Crystal record: Fe3CoS2Se2 (Pm)

The starting structure is that of FeSe (P6_3/mmc), with 1/2 of the Se replaced by S and 1/4 of the Fe replaced by Co in one ordered arrangement.

VASP relaxed the cell in PBEsol, with PBE PAW potentials (S, Fe, Co, Se), a 450 eV cutoff, Gaussian smearing of 0.1 eV. A copy was also relaxed with the machine-learned potential PET-OMat-S.

Computing times, on virtual CPUs of a shared server
Method | k-points | One run
PBEsol (VASP) | 7×11×6 | 2.4 min on 2 CPUs
PET-OMat-S | n/a | under 1 s on 1 CPU
One run is the wall time to compute the 8-atom cell from scratch, at fixed geometry with those k-points, plus any analysis of its bands, orbitals and charges, which differs between methods.

The density of states is a broadened average over interpolated bands, and can be 20% or more from the value at the Fermi level itself. The properties listed below are for a state with no moment on Co or Fe. The formation energy's elemental references include the S8 molecule.

The crystal is monoclinic (Pm). Its primitive cell in POSCAR format:
Fe3CoS2Se2
1.0
5.119 0 -0.0009
0 3.2951 0
-1.0346 0 6.1895
S Fe Co Se
2 3 1 2
Direct
0.2362 0.5 0.834
0.7651 0 0.6633
0.5375 0 0.9196
0.9561 0.5 0.5197
0.4668 0.5 0.581
0.0433 0 0.9792
0.2437 0 0.3585
0.7513 0.5 0.1448

At 0 K, PET-OMat-S finds no imaginary vibration in a supercell of 32 atoms.

Method | Formation energy (eV/atom) | Volume per atom (Å³) | Bulk modulus (GPa) | Density of states at E_F (states/eV per atom)
PBEsol | −0.368 | 13.05 | n/a | 0.77
PET-OMat-S | −0.241 | 13.48 | 120 | n/a

It has no band gap in PBEsol, and the states at the Fermi level are mainly Fe d.